Triclinic AgSnSiAs3 from first principles

AgSnSiAs3 was modelled from AgSn2As3 (Cc) by replacing 50% of the Sn by Si in an ordered pattern.

How was it computed?
The geometry is from PBEsol (our DFT code, 420 eV cutoff). Single-point runs followed with the hybrid HSE06 (VASP). Values from the machine-learned potential PET-MAD-S 1.6 follow a separate relaxation.

Computing times, on virtual CPUs of a shared Intel Xeon server
Method | k-points | One run
PBEsol (our DFT code) | 5×5×4 | 3.1 min on 2 CPUs
r2SCAN (our DFT code) | 5×5×4 | 2.4 min on 2 CPUs
HSE06 (VASP) | 3×3×2 | not given
B3LYP (our DFT code) | 3×3×3 | 2.9 min on 4 CPUs
PET-MAD-S 1.6 | n/a | under 1 s on 1 CPU
One run is the wall time to compute the 12-atom cell from scratch, at fixed geometry with those k-points, plus any analysis of its bands, orbitals and charges, which differs between methods. Semilocal runs correct the energies, forces and stresses of B3LYP (our DFT code) for a coarse k-mesh, and a single run's time leaves them out.

Where are the atoms?
The crystal is triclinic, P1 (No. 1), with a = 7.053 Å, b = 7.067 Å, c = 7.145 Å, α = 60.4°, β = 81.0°, γ = 71.7°. Its sites are As (0.883, 0.439, 0.873), (0.346, 0.295, 0.189), (0.391, 0.619, 0.495), (0.849, 0.160, 0.480), (0.869, 0.793, 0.157), (0.368, 0.008, 0.809); Ag (0.994, 0.086, 0.820), (0.494, 0.934, 0.159); Si (0.486, 0.263, 0.491), (0.984, 0.439, 0.176); Sn (0.993, 0.746, 0.505), (0.489, 0.606, 0.846).

What does the calculation predict?
Band gap (eV): PBEsol gives 0.00, HSE06 gives 0.20
Formation energy (eV/atom): PBEsol gives 0.021, PET-MAD-S 1.6 gives −0.018
Volume per atom (Å³): PBEsol gives 24.51, PET-MAD-S 1.6 gives 25.00
Bulk modulus (GPa): PBEsol gives 64, PET-MAD-S 1.6 gives 59
Shear modulus (GPa): PBEsol gives 26, PET-MAD-S 1.6 gives 24

It has no band gap in PBEsol.

What is known of its stability?
At 0 K, PBEsol finds no imaginary vibration at the zone centre. In PBEsol it is unstable against its elements.